Relaxed structures: W3MoSi8

One point defect at a time was put into W3MoSi8: Si vacancy (site 1 of 4); Si vacancy (site 3 of 4). The perfect cell has 24 atoms. Its lattice was held, and the atoms relaxed.

A neutral Si vacancy (site 1 of 4) in W3MoSi8 (P2/m), 24-atom cell, relaxed in PBEsol (VASP):
23
Lattice="4.5175 4.5296 0.013 4.5175 -4.5296 0.013 -4.4772 0 -7.847" pbc="T T T"
Si 1.193 -2.365 -7.171
Si 1.193 2.365 -7.171
Si 2.262 0 -6.499
W 3.438 -2.224 -5.858
W 3.438 2.224 -5.858
Si -0.075 0 -5.285
Si 4.611 0 -5.271
Si 1.182 -2.293 -4.599
Si 1.182 2.293 -4.599
Mo 2.271 0 -3.911
Mo 6.792 0 -3.844
Si 3.399 -2.261 -3.259
Si 3.399 2.261 -3.259
Si 0.028 0 -2.64
Si 4.515 0 -2.604
W 1.137 -2.267 -1.963
W 1.137 2.267 -1.963
Si 6.787 0 -1.284
Si 2.226 0 -1.18
Si 3.388 -2.219 -0.605
Si 3.388 2.219 -0.605
W 4.56 0 -0.013
W 8.973 0 -0.01

A neutral Si vacancy (site 3 of 4) in W3MoSi8 (P2/m), 24-atom cell, relaxed in PBEsol (VASP):
23
Lattice="4.5175 4.5296 0.013 4.5175 -4.5296 0.013 -4.4772 0 -7.847" pbc="T T T"
Si 1.167 2.265 -7.163
Si 1.131 -2.265 -7.061
Si -2.231 0.046 -6.485
Si 2.286 -0.046 -6.472
W -1.053 2.265 -5.91
W 3.361 2.265 -5.911
Si 0.049 -0.1 -5.207
Si 4.566 0.1 -5.194
Si 1.13 2.265 -4.545
Mo 2.295 0.041 -3.894
Mo 2.295 4.488 -3.894
Si 3.306 -2.265 -3.322
Si 3.486 2.265 -3.345
Si 0.038 -0.026 -2.651
Si 4.555 0.026 -2.638
W 5.646 -2.265 -1.94
W 5.648 2.265 -1.887
Si 2.263 0.004 -1.307
Si 6.78 -0.004 -1.294
Si 3.404 -2.265 -0.67
Si 3.372 2.265 -0.649
W -0.002 -0.004 -0.01
W 4.516 0.004 0.003
